Relaxed structures: TiGeO4

In TiGeO4, every Ti atom was replaced by Zr, Sn or Hf. Each began in the structure of TiGeO4, and the atoms and the lattice relaxed within its symmetry.

TiGeO4 (Cm), relaxed in optPBE-vdW (VASP):
{"group": "Cm", "cell": {"a": 12.011, "b": 3.7, "c": 6.648, "beta": 106.33}, "sites": [["Ge", "2a", 0.3129, 0.5, 0.742], ["Ge", "2a", 0.3947, 0.5, 0.2851], ["O", "2a", 0.0556, 0, 0.3781], ["O", "2a", 0.121, 0, 0.9949], ["O", "2a", 0.1492, 0.5, 0.7113], ["O", "2a", 0.2343, 0.5, 0.3132], ["O", "2a", 0.2677, 0, 0.6632], ["O", "2a", 0.3615, 0, 0.2989], ["O", "2a", 0.3836, 0.5, 0.0085], ["O", "2a", 0.434, 0.5, 0.6223], ["Ti", "2a", 0.0991, 0, 0.7103], ["Ti", "2a", 0.1863, 0, 0.272]]}

TiGeO4 (Cm), relaxed in LAK (VASP):
{"group": "Cm", "cell": {"a": 11.926, "b": 3.681, "c": 6.617, "beta": 106.35}, "sites": [["Ge", "2a", 0.3136, 0.5, 0.7423], ["Ge", "2a", 0.3946, 0.5, 0.2864], ["O", "2a", 0.0551, 0, 0.3784], ["O", "2a", 0.1197, 0, 0.9943], ["O", "2a", 0.1506, 0.5, 0.7095], ["O", "2a", 0.2355, 0.5, 0.3131], ["O", "2a", 0.2694, 0, 0.6651], ["O", "2a", 0.3629, 0, 0.2991], ["O", "2a", 0.3794, 0.5, 0.0097], ["O", "2a", 0.4328, 0.5, 0.6213], ["Ti", "2a", 0.0995, 0, 0.7089], ["Ti", "2a", 0.187, 0, 0.2718]]}

TiGeO4 (Cm), relaxed in PBEsol+U (SIESTA):
{"group": "Cm", "cell": {"a": 12.101, "b": 3.733, "c": 6.504, "beta": 106.69}, "sites": [["Ge", "2a", 0.3104, 0.5, 0.7324], ["Ge", "2a", 0.3943, 0.5, 0.2859], ["O", "2a", 0.0545, 0, 0.3792], ["O", "2a", 0.1217, 0, 0.9992], ["O", "2a", 0.1497, 0.5, 0.713], ["O", "2a", 0.2354, 0.5, 0.328], ["O", "2a", 0.264, 0, 0.6518], ["O", "2a", 0.3591, 0, 0.2951], ["O", "2a", 0.3872, 0.5, 0.0042], ["O", "2a", 0.4333, 0.5, 0.618], ["Ti", "2a", 0.1, 0, 0.7095], ["Ti", "2a", 0.1904, 0, 0.2836]]}

ZrGeO4 (Cm), relaxed in PBEsol (GPAW) (doubtful: two programs disagree under PBEsol):
{"group": "Cm", "cell": {"a": 12.431, "b": 3.797, "c": 6.831, "beta": 106.82}, "sites": [["Ge", "2a", 0.314, 0.5, 0.7419], ["Ge", "2a", 0.3941, 0.5, 0.2764], ["O", "2a", 0.0473, 0, 0.3782], ["O", "2a", 0.1134, 0, 0.0024], ["O", "2a", 0.1581, 0.5, 0.7109], ["O", "2a", 0.2456, 0.5, 0.3071], ["O", "2a", 0.2679, 0, 0.6591], ["O", "2a", 0.367, 0, 0.2945], ["O", "2a", 0.3788, 0.5, 0.0052], ["O", "2a", 0.4262, 0.5, 0.6229], ["Zr", "2a", 0.0969, 0, 0.7135], ["Zr", "2a", 0.1907, 0, 0.2878]]}

ZrGeO4 (Cm), relaxed in optPBE-vdW (VASP):
{"group": "Cm", "cell": {"a": 12.484, "b": 3.842, "c": 7.025, "beta": 107.0}, "sites": [["Ge", "2a", 0.3122, 0.5, 0.7436], ["Ge", "2a", 0.3943, 0.5, 0.2623], ["O", "2a", 0.0459, 0, 0.3782], ["O", "2a", 0.1195, 0, 0.0053], ["O", "2a", 0.1557, 0.5, 0.7109], ["O", "2a", 0.2488, 0.5, 0.3075], ["O", "2a", 0.2664, 0, 0.6582], ["O", "2a", 0.3687, 0, 0.2899], ["O", "2a", 0.3768, 0.5, 0.0007], ["O", "2a", 0.4259, 0.5, 0.6375], ["Zr", "2a", 0.0941, 0, 0.7163], ["Zr", "2a", 0.1918, 0, 0.2896]]}

ZrGeO4 (Cm), relaxed in LAK (VASP):
{"group": "Cm", "cell": {"a": 12.401, "b": 3.802, "c": 7.052, "beta": 107.03}, "sites": [["Ge", "2a", 0.3114, 0.5, 0.7445], ["Ge", "2a", 0.3948, 0.5, 0.2566], ["O", "2a", 0.045, 0, 0.3777], ["O", "2a", 0.1196, 0, 0.0066], ["O", "2a", 0.1559, 0.5, 0.7111], ["O", "2a", 0.2521, 0.5, 0.3088], ["O", "2a", 0.2676, 0, 0.6611], ["O", "2a", 0.3705, 0, 0.2852], ["O", "2a", 0.3731, 0.5, 0.9989], ["O", "2a", 0.4255, 0.5, 0.643], ["Zr", "2a", 0.0926, 0, 0.7178], ["Zr", "2a", 0.1919, 0, 0.2886]]}

ZrGeO4 (Cm), relaxed in PBEsol+U (SIESTA):
{"group": "Cm", "cell": {"a": 12.499, "b": 3.825, "c": 6.86, "beta": 107.0}, "sites": [["Ge", "2a", 0.3147, 0.5, 0.742], ["Ge", "2a", 0.3942, 0.5, 0.2724], ["O", "2a", 0.0471, 0, 0.3803], ["O", "2a", 0.1117, 0, 0.0041], ["O", "2a", 0.1583, 0.5, 0.7151], ["O", "2a", 0.2453, 0.5, 0.3075], ["O", "2a", 0.2658, 0, 0.6551], ["O", "2a", 0.3654, 0, 0.2919], ["O", "2a", 0.3844, 0.5, 0.0033], ["O", "2a", 0.4259, 0.5, 0.6223], ["Zr", "2a", 0.0965, 0, 0.7158], ["Zr", "2a", 0.1907, 0, 0.2902]]}

SnGeO4 (Cm), relaxed in r2SCAN (VASP):
{"group": "Cm", "cell": {"a": 12.224, "b": 3.845, "c": 6.606, "beta": 106.26}, "sites": [["Ge", "2a", 0.3129, 0.5, 0.7381], ["Ge", "2a", 0.3961, 0.5, 0.2882], ["O", "2a", 0.0527, 0, 0.3827], ["O", "2a", 0.1042, 0, 0], ["O", "2a", 0.1558, 0.5, 0.7005], ["O", "2a", 0.2432, 0.5, 0.3223], ["O", "2a", 0.2717, 0, 0.656], ["O", "2a", 0.3692, 0.5, 0.0075], ["O", "2a", 0.3699, 0, 0.2947], ["O", "2a", 0.4264, 0.5, 0.6137], ["Sn", "2a", 0.1006, 0, 0.7096], ["Sn", "2a", 0.1973, 0, 0.2866]]}

SnGeO4 (Cm), relaxed in PBEsol (GPAW):
{"group": "Cm", "cell": {"a": 12.326, "b": 3.857, "c": 6.564, "beta": 106.34}, "sites": [["Ge", "2a", 0.3117, 0.5, 0.7327], ["Ge", "2a", 0.3961, 0.5, 0.2904], ["O", "2a", 0.0534, 0, 0.3829], ["O", "2a", 0.1015, 0, 0.0006], ["O", "2a", 0.1559, 0.5, 0.7037], ["O", "2a", 0.2435, 0.5, 0.3301], ["O", "2a", 0.2705, 0, 0.6531], ["O", "2a", 0.3673, 0, 0.2922], ["O", "2a", 0.373, 0.5, 0.0063], ["O", "2a", 0.428, 0.5, 0.6115], ["Sn", "2a", 0.1016, 0, 0.7103], ["Sn", "2a", 0.1974, 0, 0.2862]]}

SnGeO4 (Cm), relaxed in optPBE-vdW (VASP):
{"group": "Cm", "cell": {"a": 12.396, "b": 3.902, "c": 6.691, "beta": 106.34}, "sites": [["Ge", "2a", 0.3137, 0.5, 0.7393], ["Ge", "2a", 0.3962, 0.5, 0.2869], ["O", "2a", 0.0529, 0, 0.3845], ["O", "2a", 0.0999, 0, 0.0003], ["O", "2a", 0.1568, 0.5, 0.7048], ["O", "2a", 0.243, 0.5, 0.3196], ["O", "2a", 0.2713, 0, 0.6556], ["O", "2a", 0.3686, 0, 0.2918], ["O", "2a", 0.3731, 0.5, 0.0074], ["O", "2a", 0.4266, 0.5, 0.6131], ["Sn", "2a", 0.1012, 0, 0.7119], ["Sn", "2a", 0.1967, 0, 0.2848]]}

SnGeO4 (Cm), relaxed in LAK (VASP):
{"group": "Cm", "cell": {"a": 12.243, "b": 3.843, "c": 6.688, "beta": 106.16}, "sites": [["Ge", "2a", 0.3137, 0.5, 0.741], ["Ge", "2a", 0.3966, 0.5, 0.2852], ["O", "2a", 0.0527, 0, 0.3844], ["O", "2a", 0.1046, 0, 0.9996], ["O", "2a", 0.1559, 0.5, 0.7019], ["O", "2a", 0.2436, 0.5, 0.3187], ["O", "2a", 0.2715, 0, 0.6579], ["O", "2a", 0.3698, 0, 0.2937], ["O", "2a", 0.3703, 0.5, 0.0078], ["O", "2a", 0.4259, 0.5, 0.6145], ["Sn", "2a", 0.0995, 0, 0.7104], ["Sn", "2a", 0.1959, 0, 0.2849]]}

SnGeO4 (Cm), relaxed in PBEsol+U (SIESTA):
{"group": "Cm", "cell": {"a": 12.547, "b": 3.911, "c": 6.549, "beta": 106.55}, "sites": [["Ge", "2a", 0.1029, 0, 0.7112], ["Ge", "2a", 0.1879, 0, 0.2728], ["O", "2a", 0.0708, 0, 0.3888], ["O", "2a", 0.1251, 0, 0.9972], ["O", "2a", 0.1345, 0.5, 0.7141], ["O", "2a", 0.2306, 0.5, 0.3508], ["O", "2a", 0.2542, 0, 0.659], ["O", "2a", 0.3412, 0, 0.292], ["O", "2a", 0.4074, 0.5, 0.9968], ["O", "2a", 0.4471, 0.5, 0.6175], ["Sn", "2a", 0.3018, 0.5, 0.7136], ["Sn", "2a", 0.3966, 0.5, 0.2863]]}

HfGeO4 (Cm), relaxed in PBEsol (GPAW):
{"group": "Cm", "cell": {"a": 12.384, "b": 3.813, "c": 6.81, "beta": 106.68}, "sites": [["Ge", "2a", 0.3135, 0.5, 0.7412], ["Ge", "2a", 0.3938, 0.5, 0.2773], ["Hf", "2a", 0.0973, 0, 0.7119], ["Hf", "2a", 0.192, 0, 0.2901], ["O", "2a", 0.0476, 0, 0.3787], ["O", "2a", 0.1149, 0, 0.0027], ["O", "2a", 0.1571, 0.5, 0.7084], ["O", "2a", 0.2453, 0.5, 0.3106], ["O", "2a", 0.2674, 0, 0.6574], ["O", "2a", 0.367, 0, 0.2948], ["O", "2a", 0.378, 0.5, 0.005], ["O", "2a", 0.4261, 0.5, 0.6219]]}

HfGeO4 (Cm), relaxed in optPBE-vdW (VASP):
{"group": "Cm", "cell": {"a": 12.397, "b": 3.836, "c": 6.943, "beta": 106.78}, "sites": [["Ge", "2a", 0.3124, 0.5, 0.7427], ["Ge", "2a", 0.3942, 0.5, 0.2676], ["Hf", "2a", 0.0956, 0, 0.7145], ["Hf", "2a", 0.1919, 0, 0.2887], ["O", "2a", 0.0474, 0, 0.3788], ["O", "2a", 0.1204, 0, 0.0038], ["O", "2a", 0.1545, 0.5, 0.7095], ["O", "2a", 0.2458, 0.5, 0.3097], ["O", "2a", 0.2661, 0, 0.6568], ["O", "2a", 0.368, 0, 0.2927], ["O", "2a", 0.377, 0.5, 0.0022], ["O", "2a", 0.4267, 0.5, 0.6331]]}

HfGeO4 (Cm), relaxed in LAK (VASP):
{"group": "Cm", "cell": {"a": 12.296, "b": 3.791, "c": 6.936, "beta": 106.71}, "sites": [["Ge", "2a", 0.312, 0.5, 0.7433], ["Ge", "2a", 0.3948, 0.5, 0.2654], ["Hf", "2a", 0.0946, 0, 0.715], ["Hf", "2a", 0.1917, 0, 0.2868], ["O", "2a", 0.0472, 0, 0.378], ["O", "2a", 0.1205, 0, 0.0037], ["O", "2a", 0.1546, 0.5, 0.7081], ["O", "2a", 0.2481, 0.5, 0.3106], ["O", "2a", 0.2675, 0, 0.659], ["O", "2a", 0.3697, 0, 0.2912], ["O", "2a", 0.3726, 0.5, 0.0019], ["O", "2a", 0.4267, 0.5, 0.6371]]}

HfGeO4 (Cm), relaxed in PBEsol+U (SIESTA):
{"group": "Cm", "cell": {"a": 12.42, "b": 3.815, "c": 6.806, "beta": 106.83}, "sites": [["Ge", "2a", 0.3143, 0.5, 0.7404], ["Ge", "2a", 0.394, 0.5, 0.2755], ["Hf", "2a", 0.0976, 0, 0.7141], ["Hf", "2a", 0.1906, 0, 0.2892], ["O", "2a", 0.0482, 0, 0.3798], ["O", "2a", 0.1146, 0, 0.0029], ["O", "2a", 0.1564, 0.5, 0.7123], ["O", "2a", 0.2434, 0.5, 0.3138], ["O", "2a", 0.2655, 0, 0.6539], ["O", "2a", 0.3644, 0, 0.2933], ["O", "2a", 0.3836, 0.5, 0.0036], ["O", "2a", 0.4275, 0.5, 0.6214]]}

ZrGeO4 (Cm), held on the lattice of TiGeO4, relaxed in r2SCAN (VASP):
{"group": "Cm", "cell": {"a": 11.893, "b": 3.669, "c": 6.543, "beta": 106.35}, "sites": [["Ge", "2a", 0.3163, 0.5, 0.7405], ["Ge", "2a", 0.3987, 0.5, 0.2815], ["O", "2a", 0.0518, 0, 0.3865], ["O", "2a", 0.0886, 0, 0.0047], ["O", "2a", 0.1607, 0.5, 0.7206], ["O", "2a", 0.2455, 0.5, 0.2963], ["O", "2a", 0.2741, 0, 0.6584], ["O", "2a", 0.375, 0.5, 0.0054], ["O", "2a", 0.3764, 0, 0.294], ["O", "2a", 0.4236, 0.5, 0.607], ["Zr", "2a", 0.0977, 0, 0.7207], ["Zr", "2a", 0.1917, 0, 0.2844]]}

ZrGeO4 (Cm), held on the lattice of TiGeO4, relaxed in PBEsol (GPAW):
{"group": "Cm", "cell": {"a": 11.97, "b": 3.676, "c": 6.518, "beta": 106.49}, "sites": [["Ge", "2a", 0.3165, 0.5, 0.737], ["Ge", "2a", 0.3972, 0.5, 0.2853], ["O", "2a", 0.0523, 0, 0.3849], ["O", "2a", 0.0884, 0, 0.0007], ["O", "2a", 0.1614, 0.5, 0.7261], ["O", "2a", 0.2436, 0.5, 0.3084], ["O", "2a", 0.273, 0, 0.655], ["O", "2a", 0.3715, 0, 0.2918], ["O", "2a", 0.3796, 0.5, 0.0064], ["O", "2a", 0.4268, 0.5, 0.6062], ["Zr", "2a", 0.1001, 0, 0.7186], ["Zr", "2a", 0.1896, 0, 0.2795]]}

ZrGeO4 (Cm), held on the lattice of TiGeO4, relaxed in optPBE-vdW (VASP):
{"group": "Cm", "cell": {"a": 12.01, "b": 3.7, "c": 6.65, "beta": 106.33}, "sites": [["Ge", "2a", 0.3151, 0.5, 0.7426], ["Ge", "2a", 0.3988, 0.5, 0.276], ["O", "2a", 0.0516, 0, 0.3883], ["O", "2a", 0.0934, 0, 0.0076], ["O", "2a", 0.1595, 0.5, 0.7276], ["O", "2a", 0.2447, 0.5, 0.2869], ["O", "2a", 0.2707, 0, 0.657], ["O", "2a", 0.3755, 0, 0.2926], ["O", "2a", 0.3818, 0.5, 0.0036], ["O", "2a", 0.4217, 0.5, 0.6078], ["Zr", "2a", 0.095, 0, 0.722], ["Zr", "2a", 0.1922, 0, 0.288]]}

ZrGeO4 (Cm), held on the lattice of TiGeO4, relaxed in LAK (VASP):
{"group": "Cm", "cell": {"a": 11.925, "b": 3.68, "c": 6.617, "beta": 106.33}, "sites": [["Ge", "2a", 0.3148, 0.5, 0.7419], ["Ge", "2a", 0.3991, 0.5, 0.2758], ["O", "2a", 0.0515, 0, 0.3875], ["O", "2a", 0.0924, 0, 0.0077], ["O", "2a", 0.1593, 0.5, 0.7227], ["O", "2a", 0.2462, 0.5, 0.2897], ["O", "2a", 0.2728, 0, 0.6604], ["O", "2a", 0.3776, 0, 0.2929], ["O", "2a", 0.378, 0.5, 0.0036], ["O", "2a", 0.4214, 0.5, 0.608], ["Zr", "2a", 0.0947, 0, 0.7224], ["Zr", "2a", 0.1922, 0, 0.2874]]}

ZrGeO4 (Cm), held on the lattice of TiGeO4, relaxed in PBEsol+U (SIESTA):
{"group": "Cm", "cell": {"a": 12.101, "b": 3.733, "c": 6.504, "beta": 106.7}, "sites": [["Ge", "2a", 0.3165, 0.5, 0.7371], ["Ge", "2a", 0.3966, 0.5, 0.2824], ["O", "2a", 0.0511, 0, 0.385], ["O", "2a", 0.0879, 0, 0.0027], ["O", "2a", 0.1623, 0.5, 0.7304], ["O", "2a", 0.2429, 0.5, 0.3048], ["O", "2a", 0.2711, 0, 0.6534], ["O", "2a", 0.3693, 0, 0.2887], ["O", "2a", 0.3852, 0.5, 0.0049], ["O", "2a", 0.4263, 0.5, 0.6072], ["Zr", "2a", 0.1004, 0, 0.7199], ["Zr", "2a", 0.1906, 0, 0.2835]]}
